Relaxed structures: LiMg

In LiMg, every Li atom was replaced by Mn, Ag or In. Each began in the structure of LiMg, and the atoms and the lattice relaxed within its symmetry.

MgMn (Pm-3m), spin-polarized, not the ground state, relaxed in PBEsol (Quantum ESPRESSO):
{"group": "Pm-3m", "cell": {"a": 3.2}, "sites": [["Mg", "1a", 0, 0, 0], ["Mn", "1b", 0.5, 0.5, 0.5]]}

MgMn (Pm-3m), spin-polarized, not the ground state, relaxed in WC (GPAW):
{"group": "Pm-3m", "cell": {"a": 3.147}, "sites": [["Mg", "1a", 0, 0, 0], ["Mn", "1b", 0.5, 0.5, 0.5]]}

MgMn (Pm-3m), spin-polarized, not the ground state, relaxed in AM05 (SIESTA):
{"group": "Pm-3m", "cell": {"a": 3.196}, "sites": [["Mg", "1a", 0, 0, 0], ["Mn", "1b", 0.5, 0.5, 0.5]]}

MgIn (Pm-3m), unstable to distortion according to a learned potential, relaxed in PBEsol (Quantum ESPRESSO):
{"group": "Pm-3m", "cell": {"a": 3.567}, "sites": [["In", "1b", 0.5, 0.5, 0.5], ["Mg", "1a", 0, 0, 0]]}

MgIn (Pm-3m), unstable to distortion according to a learned potential, relaxed in WC (GPAW):
{"group": "Pm-3m", "cell": {"a": 3.564}, "sites": [["In", "1b", 0.5, 0.5, 0.5], ["Mg", "1a", 0, 0, 0]]}

MgIn (Pm-3m), unstable to distortion according to a learned potential, relaxed in AM05 (SIESTA):
{"group": "Pm-3m", "cell": {"a": 3.595}, "sites": [["In", "1b", 0.5, 0.5, 0.5], ["Mg", "1a", 0, 0, 0]]}

MgMn (Pm-3m), held on the lattice of LiMg, spin-polarized, relaxed in PBEsol (Quantum ESPRESSO):
{"group": "Pm-3m", "cell": {"a": 3.416}, "sites": [["Mg", "1a", 0, 0, 0], ["Mn", "1b", 0.5, 0.5, 0.5]]}

MgMn (Pm-3m), held on the lattice of LiMg, spin-polarized, relaxed in WC (GPAW):
{"group": "Pm-3m", "cell": {"a": 3.427}, "sites": [["Mg", "1a", 0, 0, 0], ["Mn", "1b", 0.5, 0.5, 0.5]]}

MgMn (Pm-3m), held on the lattice of LiMg, spin-polarized, relaxed in AM05 (SIESTA):
{"group": "Pm-3m", "cell": {"a": 3.422}, "sites": [["Mg", "1a", 0, 0, 0], ["Mn", "1b", 0.5, 0.5, 0.5]]}
